Relaxed structures: TaCoSb

One point defect at a time was put into TaCoSb: Ta vacancy; Co-on-Ta antisite. The perfect cell has 24 atoms. Its lattice was held, and the atoms relaxed.

A neutral Co-on-Ta antisite in TaCoSb (F-43m), 24-atom cell, spin-polarized, relaxed in PBE (VASP):
{"group": "F-43m", "cell": {"a": 11.933}, "sites": [["Co", "4a", 0, 0, 0], ["Co", "16e", 0.1241, 0.1241, 0.6241], ["Co", "16e", 0.132, 0.132, 0.132], ["Sb", "4c", 0.25, 0.25, 0.25], ["Sb", "4d", 0.25, 0.25, 0.75], ["Sb", "24f", 0, 0, 0.2388], ["Ta", "4b", 0, 0, 0.5], ["Ta", "24g", 0.0006, 0.25, 0.25]]}
